Relaxed structures: Ca3Cu2O4Br2

Sheets with different numbers of (001) layers were taken from layered Ca3Cu2O4Br2, stacked as in the bulk. Each sheet stands free in vacuum, and its atoms and in-plane lattice relaxed.

Ca3Cu2O4Br2 (I4/mmm), relaxed in r2SCAN+D3(BJ)-ATM:
{"group": "I4/mmm", "cell": {"a": 3.834, "c": 23.595}, "sites": [["Br", "4e", 0, 0, 0.3087], ["Ca", "2a", 0, 0, 0], ["Ca", "4e", 0, 0, 0.1318], ["Cu", "4e", 0, 0, 0.4354], ["O", "8g", 0, 0.5, 0.067]]}

A sheet of Ca3Cu2O4Br2 (I4/mmm), 1 layer, relaxed in r2SCAN+D3(BJ):
11
Lattice="3.826 0 0 0 3.826 0 0 0 22.1415" pbc="T T F"
Br 1.913 1.913 6.531
Ca 0 0 7.961
O 1.913 0 9.489
O 0 1.913 9.489
Cu 1.913 1.913 9.545
Ca 0 0 11.071
Cu 1.913 1.913 12.597
O 1.913 0 12.653
O 0 1.913 12.653
Ca 0 0 14.18
Br 1.913 1.913 15.611

A sheet of Ca3Cu2O4Br2 (I4/mmm), 1 layer, relaxed in rVV10:
11
Lattice="3.8839 0 0 0 3.8839 0 0 0 22.1415" pbc="T T F"
Br 1.942 1.942 6.461
Ca 0 0 7.911
O 1.942 0 9.461
O 0 1.942 9.461
Cu 1.942 1.942 9.536
Ca 0 0 11.071
Cu 1.942 1.942 12.605
O 1.942 0 12.681
O 0 1.942 12.681
Ca 0 0 14.23
Br 1.942 1.942 15.68

A sheet of Ca3Cu2O4Br2 (I4/mmm), 1 layer, relaxed in r2SCAN+D3(BJ)-ATM:
11
Lattice="3.8286 0 0 0 3.8286 0 0 0 22.1415" pbc="T T F"
Br 1.914 1.914 6.529
Ca 0 0 7.96
O 1.914 0 9.487
O 0 1.914 9.487
Cu 1.914 1.914 9.541
Ca 0 0 11.071
Cu 1.914 1.914 12.6
O 1.914 0 12.654
O 0 1.914 12.654
Ca 0 0 14.181
Br 1.914 1.914 15.613

A sheet of Ca3Cu2O4Br2 (I4/mmm), 2 layers, relaxed in r2SCAN+D3(BJ):
22
Lattice="3.829 0 0 0 3.829 0 0 0 33.9161" pbc="T T F"
Br 1.914 1.914 6.574
Ca 0 0 8.004
O 1.914 0 9.53
O 0 1.914 9.53
Cu 1.914 1.914 9.586
Ca 0 0 11.111
Cu 1.914 1.914 12.632
O 1.914 0 12.69
O 0 1.914 12.69
Ca 0 0 14.218
Br 1.914 1.914 15.613
Br 0 0 18.303
Ca 1.914 1.914 19.698
O 1.914 0 21.226
O 0 1.914 21.226
Cu 0 0 21.285
Ca 1.914 1.914 22.805
Cu 0 0 24.33
O 1.914 0 24.386
O 0 1.914 24.386
Ca 1.914 1.914 25.912
Br 0 0 27.342

A sheet of Ca3Cu2O4Br2 (I4/mmm), 2 layers, relaxed in rVV10:
22
Lattice="3.8896 0 0 0 3.8896 0 0 0 33.9161" pbc="T T F"
Br 1.945 1.945 6.501
Ca 0 0 7.948
O 1.945 0 9.496
O 0 1.945 9.496
Cu 1.945 1.945 9.572
Ca 0 0 11.104
Cu 1.945 1.945 12.628
O 1.945 0 12.71
O 0 1.945 12.71
Ca 0 0 14.26
Br 1.945 1.945 15.666
Br 0 0 18.25
Ca 1.945 1.945 19.656
O 1.945 0 21.206
O 0 1.945 21.206
Cu 0 0 21.288
Ca 1.945 1.945 22.812
Cu 0 0 24.344
O 1.945 0 24.42
O 0 1.945 24.42
Ca 1.945 1.945 25.968
Br 0 0 27.415

A sheet of Ca3Cu2O4Br2 (I4/mmm), 2 layers, relaxed in r2SCAN+D3(BJ)-ATM:
22
Lattice="3.8332 0 0 0 3.8332 0 0 0 33.9161" pbc="T T F"
Br 1.917 1.917 6.555
Ca 0 0 7.984
O 1.917 0 9.509
O 0 1.917 9.509
Cu 1.917 1.917 9.564
Ca 0 0 11.092
Cu 1.917 1.917 12.615
O 1.917 0 12.673
O 0 1.917 12.673
Ca 0 0 14.2
Br 1.917 1.917 15.598
Br 0 0 18.318
Ca 1.917 1.917 19.716
O 1.917 0 21.243
O 0 1.917 21.243
Cu 0 0 21.301
Ca 1.917 1.917 22.824
Cu 0 0 24.352
O 1.917 0 24.407
O 0 1.917 24.407
Ca 1.917 1.917 25.932
Br 0 0 27.362
